Relaxed structures: Mg7CdSi4

Shear strain was applied to Mg7CdSi4 between [110] and [001]. The strain is the decrease of the right angle between them, in hundredths of a radian. Only the atoms relaxed in the strained cells.

Mg7CdSi4 (P-43m), +0.75% shear strain between [110] and [001], relaxed in r2SCAN (VASP):
{"group": "Cm", "cell": {"a": 8.953, "b": 8.953, "c": 6.33, "beta": 90.43}, "sites": [["Cd", "2a", 0.2496, 0, 0.75], ["Mg", "2a", 0.2496, 0.5, 0.7499], ["Mg", "2a", 0.2502, 0, 0.25], ["Mg", "2a", 0.2503, 0.5, 0.2501], ["Mg", "4b", 0.0004, 0.2498, 0.7501], ["Mg", "4b", 0.4997, 0.2499, 0.2499], ["Si", "2a", 0.0024, 0.5, 0.0023], ["Si", "2a", 0.4976, 0.5, 0.0023], ["Si", "4b", 0.25, 0.2522, 0.4977]]}

Mg7CdSi4 (P-43m), +0.75% shear strain between [110] and [001], relaxed in PBEsol (VASP):
{"group": "Cm", "cell": {"a": 8.937, "b": 8.937, "c": 6.319, "beta": 90.43}, "sites": [["Cd", "2a", 0.2495, 0, 0.75], ["Mg", "2a", 0.2496, 0.5, 0.75], ["Mg", "2a", 0.2503, 0.5, 0.25], ["Mg", "2a", 0.2503, 0, 0.25], ["Mg", "4b", 0.0005, 0.2498, 0.75], ["Mg", "4b", 0.4997, 0.2499, 0.25], ["Si", "2a", 0.0017, 0.5, 0.0015], ["Si", "2a", 0.498, 0.5, 0.0021], ["Si", "4b", 0.2501, 0.2518, 0.4982]]}

Mg7CdSi4 (P-43m), +1.5% shear strain between [110] and [001], relaxed in r2SCAN (VASP):
{"group": "Cm", "cell": {"a": 8.953, "b": 8.953, "c": 6.331, "beta": 90.86}, "sites": [["Cd", "2a", 0.2492, 0, 0.75], ["Mg", "2a", 0.2493, 0.5, 0.7498], ["Mg", "2a", 0.2504, 0, 0.25], ["Mg", "2a", 0.2506, 0.5, 0.2502], ["Mg", "4b", 0.0008, 0.2496, 0.7502], ["Mg", "4b", 0.4995, 0.2498, 0.2499], ["Si", "2a", 0.0024, 0.5, 0.002], ["Si", "2a", 0.4974, 0.5, 0.0025], ["Si", "4b", 0.2501, 0.2522, 0.4977]]}

Mg7CdSi4 (P-43m), +1.5% shear strain between [110] and [001], relaxed in PBEsol (VASP):
{"group": "Cm", "cell": {"a": 8.937, "b": 8.937, "c": 6.319, "beta": 90.86}, "sites": [["Cd", "2a", 0.2491, 0, 0.75], ["Mg", "2a", 0.2492, 0.5, 0.7499], ["Mg", "2a", 0.2505, 0, 0.25], ["Mg", "2a", 0.2505, 0.5, 0.2501], ["Mg", "4b", 0.001, 0.2495, 0.7501], ["Mg", "4b", 0.4994, 0.2498, 0.2499], ["Si", "2a", 0.0015, 0.5, 0.0011], ["Si", "2a", 0.4978, 0.5, 0.0024], ["Si", "4b", 0.2503, 0.2518, 0.4982]]}

Mg7CdSi4 (P-43m), +2.25% shear strain between [110] and [001], relaxed in r2SCAN (VASP):
{"group": "Cm", "cell": {"a": 8.953, "b": 8.953, "c": 6.331, "beta": 91.29}, "sites": [["Cd", "2a", 0.2489, 0, 0.7499], ["Mg", "2a", 0.249, 0.5, 0.7497], ["Mg", "2a", 0.2506, 0, 0.25], ["Mg", "2a", 0.2508, 0.5, 0.2503], ["Mg", "4b", 0.0011, 0.2494, 0.7503], ["Mg", "4b", 0.4993, 0.2497, 0.2498], ["Si", "2a", 0.0023, 0.5, 0.0017], ["Si", "2a", 0.4972, 0.5, 0.0028], ["Si", "4b", 0.2502, 0.2521, 0.4977]]}

Mg7CdSi4 (P-43m), +2.25% shear strain between [110] and [001], relaxed in PBEsol (VASP):
{"group": "Cm", "cell": {"a": 8.937, "b": 8.937, "c": 6.32, "beta": 91.29}, "sites": [["Cd", "2a", 0.2486, 0, 0.7499], ["Mg", "2a", 0.2488, 0.5, 0.7498], ["Mg", "2a", 0.2507, 0, 0.25], ["Mg", "2a", 0.2507, 0.5, 0.2501], ["Mg", "4b", 0.0015, 0.2492, 0.7502], ["Mg", "4b", 0.4992, 0.2496, 0.2499], ["Si", "2a", 0.0014, 0.5, 0.0008], ["Si", "2a", 0.4976, 0.5, 0.0028], ["Si", "4b", 0.2505, 0.2517, 0.4982]]}
